Relaxed structures: Mg6S5Se

In Mg6S5Se, one Se atom in 6 was replaced by As or Te. All runs used one cell of 72 atoms, in which the atoms and the lattice relaxed.

Mg6S5Se (C2/m), relaxed in HISS:
{"group": "C2/m", "cell": {"a": 6.411, "b": 11.104, "c": 6.408, "beta": 109.48}, "sites": [["Mg", "4i", 0.243, 0.5, 0.254], ["Mg", "8j", 0.2449, 0.3292, 0.7475], ["S", "2d", 0, 0.5, 0.5], ["S", "4g", 0, 0.3336, 0], ["S", "4h", 0, 0.1667, 0.5], ["Se", "2a", 0, 0, 0]]}

As substituting for Se in Mg6S5Se (C2/m), 1 in 6, spin-polarized, relaxed in HSE06:
{"group": "C2/m", "cell": {"a": 19.218, "b": 11.175, "c": 14.777, "beta": 125.1}, "sites": [["As", "2a", 0, 0, 0], ["Mg", "4i", 0.0036, 0.5, 0.1278], ["Mg", "4i", 0.004, 0.5, 0.6266], ["Mg", "4i", 0.1623, 0, 0.8746], ["Mg", "4i", 0.1631, 0, 0.372], ["Mg", "4i", 0.1692, 0, 0.1284], ["Mg", "4i", 0.1702, 0, 0.6268], ["Mg", "8j", 0.0006, 0.1779, 0.1252], ["Mg", "8j", 0.0009, 0.171, 0.3729], ["Mg", "8j", 0.1655, 0.3283, 0.6262], ["Mg", "8j", 0.1667, 0.3299, 0.1268], ["Mg", "8j", 0.168, 0.3291, 0.8739], ["Mg", "8j", 0.1682, 0.3298, 0.3748], ["S", "4g", 0, 0.3382, 0], ["S", "4h", 0, 0.3334, 0.5], ["S", "4i", 0.0005, 0, 0.2442], ["S", "4i", 0.1671, 0.5, 0.7501], ["S", "4i", 0.1673, 0.5, 0.2506], ["S", "8j", 0.0001, 0.3343, 0.2503], ["S", "8j", 0.1655, 0.1658, 0.7497], ["S", "8j", 0.1657, 0.1657, 0.4988], ["S", "8j", 0.1663, 0.1675, 0.0003], ["S", "8j", 0.1684, 0.1693, 0.2521], ["Se", "2c", 0, 0, 0.5], ["Se", "4i", 0.1666, 0.5, 0.5003], ["Se", "4i", 0.1675, 0.5, 0.0002]]}

As substituting for Se in Mg6S5Se (C2/m), 1 in 6, spin-polarized, relaxed in PBEsol:
{"group": "C2/m", "cell": {"a": 19.165, "b": 11.102, "c": 14.794, "beta": 125.06}, "sites": [["As", "2a", 0, 0, 0], ["Mg", "4i", 0.0035, 0.5, 0.1272], ["Mg", "4i", 0.0037, 0.5, 0.6268], ["Mg", "4i", 0.1625, 0, 0.8735], ["Mg", "4i", 0.1632, 0, 0.3735], ["Mg", "4i", 0.1702, 0, 0.1305], ["Mg", "4i", 0.1703, 0, 0.627], ["Mg", "8j", 0.0009, 0.1708, 0.3735], ["Mg", "8j", 0.0015, 0.1714, 0.1281], ["Mg", "8j", 0.1654, 0.3284, 0.6259], ["Mg", "8j", 0.166, 0.3293, 0.1267], ["Mg", "8j", 0.1672, 0.3295, 0.8732], ["Mg", "8j", 0.1679, 0.3297, 0.3746], ["S", "4g", 0, 0.3348, 0], ["S", "4h", 0, 0.3335, 0.5], ["S", "4i", 0.0003, 0, 0.2505], ["S", "4i", 0.1666, 0.5, 0.7497], ["S", "4i", 0.1668, 0.5, 0.25], ["S", "8j", 0.0001, 0.3338, 0.2501], ["S", "8j", 0.166, 0.1661, 0.0003], ["S", "8j", 0.1663, 0.166, 0.4997], ["S", "8j", 0.1665, 0.1661, 0.7503], ["S", "8j", 0.1686, 0.1681, 0.2529], ["Se", "2c", 0, 0, 0.5], ["Se", "4i", 0.1664, 0.5, 0.5], ["Se", "4i", 0.1671, 0.5, 0.0001]]}

As substituting for Se in Mg6S5Se (C2/m), 1 in 6, spin-polarized, relaxed in r2SCAN:
{"group": "C2/m", "cell": {"a": 19.242, "b": 11.187, "c": 14.805, "beta": 125.07}, "sites": [["As", "2a", 0, 0, 0], ["Mg", "4i", 0.0035, 0.5, 0.1275], ["Mg", "4i", 0.0038, 0.5, 0.6268], ["Mg", "4i", 0.1624, 0, 0.8745], ["Mg", "4i", 0.1633, 0, 0.3724], ["Mg", "4i", 0.1691, 0, 0.1289], ["Mg", "4i", 0.17, 0, 0.6268], ["Mg", "8j", 0.0009, 0.171, 0.373], ["Mg", "8j", 0.001, 0.1766, 0.1253], ["Mg", "8j", 0.1654, 0.3285, 0.6261], ["Mg", "8j", 0.1667, 0.3301, 0.1268], ["Mg", "8j", 0.1678, 0.3294, 0.8738], ["Mg", "8j", 0.1681, 0.33, 0.3748], ["S", "4g", 0, 0.3378, 0], ["S", "4h", 0, 0.3334, 0.5], ["S", "4i", 0.0005, 0, 0.2454], ["S", "4i", 0.167, 0.5, 0.75], ["S", "4i", 0.1673, 0.5, 0.2505], ["S", "8j", 0.0001, 0.334, 0.2501], ["S", "8j", 0.1656, 0.166, 0.7499], ["S", "8j", 0.1658, 0.1658, 0.4989], ["S", "8j", 0.1662, 0.1672, 0.0004], ["S", "8j", 0.1686, 0.1692, 0.2524], ["Se", "2c", 0, 0, 0.5], ["Se", "4i", 0.1665, 0.5, 0.5002], ["Se", "4i", 0.1675, 0.5, 0.0001]]}

As substituting for Se in Mg6S5Se (C2/m), 1 in 6, spin-polarized, relaxed in HISS:
{"group": "C2/m", "cell": {"a": 19.195, "b": 11.157, "c": 14.76, "beta": 125.11}, "sites": [["As", "2a", 0, 0, 0], ["Mg", "4i", 0.0036, 0.5, 0.1278], ["Mg", "4i", 0.004, 0.5, 0.6267], ["Mg", "4i", 0.1623, 0, 0.8745], ["Mg", "4i", 0.163, 0, 0.3719], ["Mg", "4i", 0.1692, 0, 0.1283], ["Mg", "4i", 0.1701, 0, 0.6269], ["Mg", "8j", 0.0004, 0.1782, 0.1253], ["Mg", "8j", 0.0009, 0.1709, 0.3729], ["Mg", "8j", 0.1655, 0.3284, 0.6262], ["Mg", "8j", 0.1668, 0.3299, 0.1268], ["Mg", "8j", 0.1681, 0.3291, 0.8741], ["Mg", "8j", 0.1682, 0.3299, 0.3748], ["S", "4g", 0, 0.338, 0], ["S", "4h", 0, 0.3334, 0.5], ["S", "4i", 0.0005, 0, 0.2442], ["S", "4i", 0.1671, 0.5, 0.7501], ["S", "4i", 0.1673, 0.5, 0.2506], ["S", "8j", 0.0001, 0.3342, 0.2503], ["S", "8j", 0.1655, 0.166, 0.7497], ["S", "8j", 0.1658, 0.1658, 0.4988], ["S", "8j", 0.1663, 0.1675, 0.0003], ["S", "8j", 0.1683, 0.1693, 0.2519], ["Se", "2c", 0, 0, 0.5], ["Se", "4i", 0.1666, 0.5, 0.5003], ["Se", "4i", 0.1674, 0.5, 0.0002]]}

Te substituting for Se in Mg6S5Se (C2/m), 1 in 6, relaxed in HSE06:
{"group": "C2/m", "cell": {"a": 19.319, "b": 11.154, "c": 14.863, "beta": 125.3}, "sites": [["Mg", "4i", 0.0027, 0.5, 0.6248], ["Mg", "4i", 0.0038, 0.5, 0.1263], ["Mg", "4i", 0.1624, 0, 0.3719], ["Mg", "4i", 0.163, 0, 0.8734], ["Mg", "4i", 0.1704, 0, 0.627], ["Mg", "4i", 0.1767, 0, 0.1319], ["Mg", "8j", 0.0006, 0.1701, 0.3738], ["Mg", "8j", 0.0009, 0.1774, 0.8691], ["Mg", "8j", 0.1657, 0.3277, 0.6256], ["Mg", "8j", 0.1657, 0.329, 0.1263], ["Mg", "8j", 0.168, 0.3287, 0.8743], ["Mg", "8j", 0.1686, 0.3297, 0.3748], ["S", "4g", 0, 0.3352, 0], ["S", "4h", 0, 0.3332, 0.5], ["S", "4i", 0.0003, 0, 0.7487], ["S", "4i", 0.1649, 0.5, 0.7485], ["S", "4i", 0.1668, 0.5, 0.2503], ["S", "8j", 0.0001, 0.3349, 0.2515], ["S", "8j", 0.1661, 0.1659, 0.4992], ["S", "8j", 0.1666, 0.1666, 0.7499], ["S", "8j", 0.1675, 0.1672, 0.0001], ["S", "8j", 0.1679, 0.168, 0.2518], ["Se", "2c", 0, 0, 0.5], ["Se", "4i", 0.1666, 0.5, 0.9999], ["Se", "4i", 0.167, 0.5, 0.5005], ["Te", "2a", 0, 0, 0]]}

Te substituting for Se in Mg6S5Se (C2/m), 1 in 6, relaxed in PBEsol:
{"group": "C2/m", "cell": {"a": 19.273, "b": 11.127, "c": 14.825, "beta": 125.3}, "sites": [["Mg", "4i", 0.0025, 0.5, 0.6245], ["Mg", "4i", 0.0037, 0.5, 0.1263], ["Mg", "4i", 0.1624, 0, 0.3719], ["Mg", "4i", 0.1631, 0, 0.8736], ["Mg", "4i", 0.1703, 0, 0.6269], ["Mg", "4i", 0.1767, 0, 0.1319], ["Mg", "8j", 0.0005, 0.1701, 0.3737], ["Mg", "8j", 0.0009, 0.1774, 0.869], ["Mg", "8j", 0.1657, 0.329, 0.1263], ["Mg", "8j", 0.1658, 0.3278, 0.6257], ["Mg", "8j", 0.1679, 0.3287, 0.8742], ["Mg", "8j", 0.1686, 0.3297, 0.3747], ["S", "4g", 0, 0.335, 0], ["S", "4h", 0, 0.3331, 0.5], ["S", "4i", 0.0003, 0, 0.7489], ["S", "4i", 0.1647, 0.5, 0.7482], ["S", "4i", 0.1668, 0.5, 0.2503], ["S", "8j", 0.0002, 0.3355, 0.2517], ["S", "8j", 0.1661, 0.1659, 0.4991], ["S", "8j", 0.1667, 0.1663, 0.75], ["S", "8j", 0.1674, 0.1671, 0.0001], ["S", "8j", 0.1678, 0.1677, 0.2517], ["Se", "2c", 0, 0, 0.5], ["Se", "4i", 0.1665, 0.5, 0.9999], ["Se", "4i", 0.1671, 0.5, 0.5007], ["Te", "2a", 0, 0, 0]]}

Te substituting for Se in Mg6S5Se (C2/m), 1 in 6, relaxed in r2SCAN:
{"group": "C2/m", "cell": {"a": 19.353, "b": 11.174, "c": 14.889, "beta": 125.29}, "sites": [["Mg", "4i", 0.0026, 0.5, 0.6249], ["Mg", "4i", 0.0036, 0.5, 0.1263], ["Mg", "4i", 0.1625, 0, 0.3721], ["Mg", "4i", 0.1632, 0, 0.8734], ["Mg", "4i", 0.1702, 0, 0.627], ["Mg", "4i", 0.1766, 0, 0.1318], ["Mg", "8j", 0.0006, 0.1699, 0.3739], ["Mg", "8j", 0.0009, 0.1772, 0.8691], ["Mg", "8j", 0.1657, 0.3279, 0.6255], ["Mg", "8j", 0.1658, 0.3292, 0.1262], ["Mg", "8j", 0.168, 0.3288, 0.8744], ["Mg", "8j", 0.1686, 0.3298, 0.3748], ["S", "4g", 0, 0.3352, 0], ["S", "4h", 0, 0.3332, 0.5], ["S", "4i", 0.0003, 0, 0.7486], ["S", "4i", 0.165, 0.5, 0.7485], ["S", "4i", 0.1668, 0.5, 0.2503], ["S", "8j", 0.0001, 0.3348, 0.2514], ["S", "8j", 0.1661, 0.166, 0.4992], ["S", "8j", 0.1666, 0.1667, 0.7499], ["S", "8j", 0.1675, 0.1672, 0.0001], ["S", "8j", 0.1679, 0.1681, 0.2518], ["Se", "2c", 0, 0, 0.5], ["Se", "4i", 0.1666, 0.5, 0.9999], ["Se", "4i", 0.1669, 0.5, 0.5005], ["Te", "2a", 0, 0, 0]]}

Te substituting for Se in Mg6S5Se (C2/m), 1 in 6, relaxed in HISS:
{"group": "C2/m", "cell": {"a": 19.292, "b": 11.138, "c": 14.844, "beta": 125.29}, "sites": [["Mg", "4i", 0.0027, 0.5, 0.625], ["Mg", "4i", 0.0038, 0.5, 0.1263], ["Mg", "4i", 0.1624, 0, 0.3719], ["Mg", "4i", 0.163, 0, 0.8733], ["Mg", "4i", 0.1704, 0, 0.6271], ["Mg", "4i", 0.1767, 0, 0.1319], ["Mg", "8j", 0.0006, 0.17, 0.3739], ["Mg", "8j", 0.001, 0.1773, 0.8691], ["Mg", "8j", 0.1657, 0.3278, 0.6255], ["Mg", "8j", 0.1657, 0.329, 0.1262], ["Mg", "8j", 0.168, 0.3287, 0.8744], ["Mg", "8j", 0.1687, 0.3297, 0.3749], ["S", "4g", 0, 0.3352, 0], ["S", "4h", 0, 0.3333, 0.5], ["S", "4i", 0.0003, 0, 0.7486], ["S", "4i", 0.165, 0.5, 0.7485], ["S", "4i", 0.1668, 0.5, 0.2503], ["S", "8j", 0.0001, 0.3347, 0.2514], ["S", "8j", 0.1661, 0.1659, 0.4992], ["S", "8j", 0.1666, 0.1667, 0.7499], ["S", "8j", 0.1675, 0.1672, 0.0001], ["S", "8j", 0.1679, 0.1682, 0.2519], ["Se", "2c", 0, 0, 0.5], ["Se", "4i", 0.1666, 0.5, 0.9999], ["Se", "4i", 0.1669, 0.5, 0.5005], ["Te", "2a", 0, 0, 0]]}
